Relaxed structures: NaH

Biaxial strain was applied to NaH in the (001) plane. Positive strain is tensile. The atoms and the rest of the lattice relaxed, so that the only stress is the imposed one.

NaH (Fm-3m), relaxed in PBE+D4 (VASP):
{"group": "Fm-3m", "cell": {"a": 4.793}, "sites": [["H", "4b", 0, 0, 0.5], ["Na", "4a", 0, 0, 0]]}

NaH (Fm-3m), relaxed in PBE (CP2K):
{"group": "Fm-3m", "cell": {"a": 4.788}, "sites": [["H", "4b", 0, 0, 0.5], ["Na", "4a", 0, 0, 0]]}

NaH (Fm-3m), -0.75% biaxial strain in the (001) plane, relaxed in PBEsol (Quantum ESPRESSO):
{"group": "I4/mmm", "cell": {"a": 3.365, "c": 4.813}, "sites": [["H", "2b", 0, 0, 0.5], ["Na", "2a", 0, 0, 0]]}

NaH (Fm-3m), -0.75% biaxial strain in the (001) plane, relaxed in PBE (CP2K):
{"group": "I4/mmm", "cell": {"a": 3.36, "c": 4.805}, "sites": [["H", "2b", 0, 0, 0.5], ["Na", "2a", 0, 0, 0]]}

NaH (Fm-3m), -1.5% biaxial strain in the (001) plane, relaxed in PBEsol (Quantum ESPRESSO):
{"group": "I4/mmm", "cell": {"a": 3.34, "c": 4.833}, "sites": [["H", "2b", 0, 0, 0.5], ["Na", "2a", 0, 0, 0]]}

NaH (Fm-3m), -1.5% biaxial strain in the (001) plane, relaxed in PBE (CP2K):
{"group": "I4/mmm", "cell": {"a": 3.335, "c": 4.822}, "sites": [["H", "2b", 0, 0, 0.5], ["Na", "2a", 0, 0, 0]]}

NaH (Fm-3m), -2.25% biaxial strain in the (001) plane, relaxed in PBEsol (Quantum ESPRESSO):
{"group": "I4/mmm", "cell": {"a": 3.314, "c": 4.852}, "sites": [["H", "2b", 0, 0, 0.5], ["Na", "2a", 0, 0, 0]]}

NaH (Fm-3m), -2.25% biaxial strain in the (001) plane, relaxed in PBE+D4 (VASP):
{"group": "I4/mmm", "cell": {"a": 3.313, "c": 4.847}, "sites": [["H", "2b", 0, 0, 0.5], ["Na", "2a", 0, 0, 0]]}

NaH (Fm-3m), -2.25% biaxial strain in the (001) plane, relaxed in PBE (CP2K):
{"group": "I4/mmm", "cell": {"a": 3.309, "c": 4.838}, "sites": [["H", "2b", 0, 0, 0.5], ["Na", "2a", 0, 0, 0]]}

NaH (Fm-3m), -2.25% biaxial strain in the (001) plane, other dimensions held, relaxed in PBEsol (Quantum ESPRESSO):
{"group": "I4/mmm", "cell": {"a": 3.314, "c": 4.795}, "sites": [["H", "2b", 0, 0, 0.5], ["Na", "2a", 0, 0, 0]]}

NaH (Fm-3m), -2.25% biaxial strain in the (001) plane, other dimensions held, relaxed in PBE (CP2K):
{"group": "I4/mmm", "cell": {"a": 3.309, "c": 4.788}, "sites": [["H", "2b", 0, 0, 0.5], ["Na", "2a", 0, 0, 0]]}
